Crystal record: Zr3TiNi4Sn4 (P-43m)

This crystal was modelled from TiNiSn (F-43m) by replacing 75% of the Ti by Zr in an ordered pattern.

Method
PBEsol: plane-wave DFT (VASP), gave the structure
PET-OMAD-S: machine-learned potential, relaxed for itself

Computing times, on virtual CPUs of a shared server
Method | k-points | Work | Runs | Total CPU time
PBEsol (VASP) | 4×4×4 | 5 cells of 12 atoms, relaxed, with phonons, elastic constants and thermal expansion | 167 | 85 h
PET-OMAD-S | n/a | 5 cells of 12 atoms, relaxed, with phonons, elastic constants and thermal expansion | 146 | 1.3 min
This crystal was computed as one of a series. A total includes any relaxation, mostly from another method's geometry, and further runs for band edges, spin states, other properties or references, whose cells and meshes can differ.

The properties listed below are for a state with no moment on Ni. The thermal expansion is from quasi-harmonic theory to first order, for the perfect crystal. Against 85 measured crystals, PBEsol's mean coefficient was typically 8% off in insulators and 12% in metals, mostly too low, and one time in ten a quarter off or more. The phonons were computed in supercells, with k-meshes of their own. The learned potential's expansion is only a rough guide: typically 10% off PBEsol's, and at times a third or more.

Structure
The crystal is cubic (P-43m). Its primitive cell in extended XYZ format, in Å:
12
Lattice="-6.0249 0 0 0 0 6.0249 0 6.0249 0" pbc="T T T"
Zr 0 0 0
Zr 0 3.012 3.012
Zr -3.012 3.012 0
Ti -3.012 0 3.012
Ni -1.531 4.543 4.494
Ni -1.531 1.482 1.531
Ni -4.494 1.482 4.494
Ni -4.494 4.543 1.531
Sn -3.012 3.012 3.012
Sn -3.012 0 0
Sn 0 0 3.012
Sn 0 3.012 0

Stability
At 0 K, PBEsol finds no imaginary vibration at the zone centre. Its PBEsol energy of mixing from TiNiSn and ZrNiSn in the F-43m structure is +13 meV/atom.

Properties
Band gap (eV): PBEsol gives 0.47
Formation energy (eV/atom): PBEsol gives −0.702
Volume per atom (Å³): PBEsol gives 18.23, PET-OMAD-S gives 18.23
Mean linear thermal expansion coefficient at 300 K (10⁻⁶/K): PBEsol gives 8.24, PET-OMAD-S gives 9.09

In PBEsol the gap is direct in this ordered cell; the valence edge is mainly Zr d and Ti d; the conduction edge is mainly Ni d and Zr d. PBEsol in the program GPAW has no result, as it didn't converge within the allowed steps.